Ti2RuNi2Pt5 (P4/mmm)

This crystal was built from Ti2RuNi2Al5 (P4/mmm; itself made from NiAl by substitution) by replacing Al by Pt.

How was it computed?
The geometry is from r2SCAN (our DFT code, 500 eV cutoff) under symmetry constraints. Values from PBEsol (our DFT code) and the machine-learned potential PET-OMat-S follow a separate relaxation.

Computing times, on virtual CPUs of a shared AMD EPYC server
Method | k-points | One run
r2SCAN (our DFT code) | 12×12×2 | 1.9 min on 2 CPUs
r2SCAN (GPAW) | 12×12×2 | not given
PBEsol (our DFT code) | 12×12×2 | 1.9 min on 1 CPU
r2SCAN+rVV10 (our DFT code) | 12×12×2 | 78 s on 2 CPUs
PET-OMat-S | n/a | under 1 s on 1 CPU
One run is the wall time to compute the 10-atom cell from scratch, at fixed geometry with those k-points, plus any analysis of its bands, orbitals and charges, which differs between methods.

r2SCAN tends to overstate a metal's moments. Bulk Ti2RuNi2Pt5 was computed with parallel spins. At its relaxed geometry under PBEsol, one antiparallel start ends within 15 meV per magnetic atom, so the true order is left open. That test may not hold for r2SCAN, which finds much larger moments.

Where are the atoms?
data_Ti2RuNi2Pt5
_symmetry_space_group_name_H-M 'P4/mmm'
_symmetry_Int_Tables_number 123
_cell_length_a 2.759
_cell_length_b 2.759
_cell_length_c 18.663
_cell_angle_alpha 90
_cell_angle_beta 90
_cell_angle_gamma 90
loop_
_atom_site_label
_atom_site_fract_x
_atom_site_fract_y
_atom_site_fract_z
Pt1 0.5 0.5 0.2923
Pt2 0.5 0.5 0.101
Pt3 0.5 0.5 0.5
Ti1 0 0 0.3946
Ni1 0 0 0.1948
Ru1 0 0 0

What does the calculation predict?
Property | r2SCAN | PBEsol | PET-OMat-S
Formation energy (eV/atom) | −0.440 | −0.417 | −0.405
Spin moment per atom (μB) | 0.28 | 0.07 | n/a
Volume per atom (Å³) | 14.20 | 13.89 | 14.42
Bulk modulus (GPa) | n/a | 250 | 209

It has no band gap in r2SCAN, and the states at the Fermi level are mainly Ni d and Pt d. The hybrid HSE06 in our DFT code has no result, as its electronic state failed the program's own checks.

What is known of its stability?
At 0 K, PBEsol finds no imaginary vibration at the zone centre.